Relaxed structures: Si2GeSn

In Si2GeSn, one Sn atom in 8 was replaced by As or Er. All runs used one cell of 32 atoms, in which the atoms and the lattice relaxed.

Si2GeSn (P-4m2), relaxed in revTPSS (VASP):
{"group": "P-4m2", "cell": {"a": 4.091, "c": 5.824}, "sites": [["Ge", "1c", 0.5, 0.5, 0.5], ["Si", "2g", 0, 0.5, 0.7311], ["Sn", "1a", 0, 0, 0]]}

Si2GeSn (P-4m2), relaxed in LDA (CP2K):
{"group": "P-4m2", "cell": {"a": 4.026, "c": 5.718}, "sites": [["Ge", "1c", 0.5, 0.5, 0.5], ["Si", "2g", 0, 0.5, 0.7325], ["Sn", "1a", 0, 0, 0]]}

As substituting for Sn in Si2GeSn (P-4m2), 1 in 8, relaxed in r2SCAN (VASP):
{"group": "I-42m", "cell": {"a": 11.498, "c": 11.551}, "sites": [["As", "2a", 0, 0, 0], ["Ge", "16j", 0.002, 0.2482, 0.7522], ["Si", "8i", 0.1199, 0.1199, 0.1291], ["Si", "8i", 0.1263, 0.1263, 0.6343], ["Si", "16j", 0.1242, 0.3734, 0.3641], ["Sn", "2b", 0, 0, 0.5], ["Sn", "4c", 0, 0.5, 0], ["Sn", "8i", 0.2483, 0.2483, 0.9986]]}

As substituting for Sn in Si2GeSn (P-4m2), 1 in 8, relaxed in PBEsol (VASP):
{"group": "I-42m", "cell": {"a": 11.475, "c": 11.524}, "sites": [["As", "2a", 0, 0, 0], ["Ge", "16j", 0.002, 0.2481, 0.7523], ["Si", "8i", 0.12, 0.12, 0.1292], ["Si", "8i", 0.1264, 0.1264, 0.6342], ["Si", "16j", 0.1241, 0.3733, 0.364], ["Sn", "2b", 0, 0, 0.5], ["Sn", "4c", 0, 0.5, 0], ["Sn", "8i", 0.2483, 0.2483, 0.9985]]}

As substituting for Sn in Si2GeSn (P-4m2), 1 in 8, relaxed in revTPSS (VASP):
{"group": "I-42m", "cell": {"a": 11.527, "c": 11.58}, "sites": [["As", "2a", 0, 0, 0], ["Ge", "16j", 0.0022, 0.2479, 0.7526], ["Si", "8i", 0.1196, 0.1196, 0.1287], ["Si", "8i", 0.1264, 0.1264, 0.6344], ["Si", "16j", 0.1239, 0.3731, 0.3638], ["Sn", "2b", 0, 0, 0.5], ["Sn", "4c", 0, 0.5, 0], ["Sn", "8i", 0.2482, 0.2482, 0.9984]]}

As substituting for Sn in Si2GeSn (P-4m2), 1 in 8, relaxed in LDA (CP2K):
{"group": "I-42m", "cell": {"a": 11.338, "c": 11.384}, "sites": [["As", "2a", 0, 0, 0], ["Ge", "16j", 0.002, 0.2483, 0.752], ["Si", "8i", 0.1206, 0.1206, 0.1293], ["Si", "8i", 0.1263, 0.1263, 0.6336], ["Si", "16j", 0.1242, 0.3735, 0.3648], ["Sn", "2b", 0, 0, 0.5], ["Sn", "4c", 0, 0.5, 0], ["Sn", "8i", 0.2484, 0.2484, 0.9985]]}
